Crystal record: Tl2Cu6Se3S (Cm)

This crystal was modelled from TlCu3Se2 (C2/m) by replacing 25% of the Se by S in an ordered pattern.

We optimised the atoms and lattice with plane-wave r2SCAN, keeping the symmetry. For comparison we relaxed it with the hybrid HSE06 and PBEsol.

Computing times, on virtual CPUs of a shared Intel Xeon server
Method | k-points | One run
r2SCAN | 6×6×3 | 3.9 min on 1 CPU
PBEsol | 6×6×3 | 2.1 min on 1 CPU
r2SCAN+SOC | 6×6×3 | 4 min on 8 CPUs
HSE06 | 4×4×2 | 3.1 min on 2 CPUs
One run is the wall time to compute the 12-atom cell from scratch, at fixed geometry with those k-points, plus any analysis of its bands, orbitals and charges, which differs between methods. Semilocal runs correct the energies, forces and stresses of HSE06 for a coarse k-mesh, and a single run's time leaves them out.

Spin-orbit coupling is left out of the properties listed below, though the crystal holds Tl. The formation energy's elemental references include the S8 molecule. The HSE06 k-mesh is coarse, which can put its gap about 0.05 eV off.

data_Tl2Cu6Se3S
_symmetry_space_group_name_H-M 'Cm'
_symmetry_Int_Tables_number 8
_cell_length_a 14.639
_cell_length_b 3.888
_cell_length_c 8.678
_cell_angle_alpha 90
_cell_angle_beta 110.36
_cell_angle_gamma 90
loop_
_atom_site_label
_atom_site_fract_x
_atom_site_fract_y
_atom_site_fract_z
Cu1 0.0587 0 0.4126
Cu2 0.9425 0 0.5926
Cu3 0.3102 0 0.5588
Cu4 0.6857 0 0.4424
Cu5 0.4218 0 0.3848
Cu6 0.5898 0 0.6332
S1 0.1873 0 0.6595
Se1 0.81 0 0.3269
Se2 0.4763 0 0.7758
Se3 0.5235 0 0.2211
Tl1 0.1406 0 0.0534
Tl2 0.8534 0 0.9387

Property | Method and value
Band gap (eV) | r2SCAN gives 0.34, HSE06 gives 0.97, PBEsol gives 0.06
Formation energy (eV/atom) | r2SCAN gives −0.253, HSE06 gives −0.320, PBEsol gives −0.180
Volume per atom (Å³) | r2SCAN gives 19.30, HSE06 gives 19.96, PBEsol gives 18.43
Harmonic-mean electron mass (m_e) | HSE06 gives 0.331

In r2SCAN the gap is indirect; the valence edge is mainly Se p and Cu d.

At 0 K, r2SCAN finds it unstable, with imaginary vibration at the zone centre (down to 45i cm⁻¹).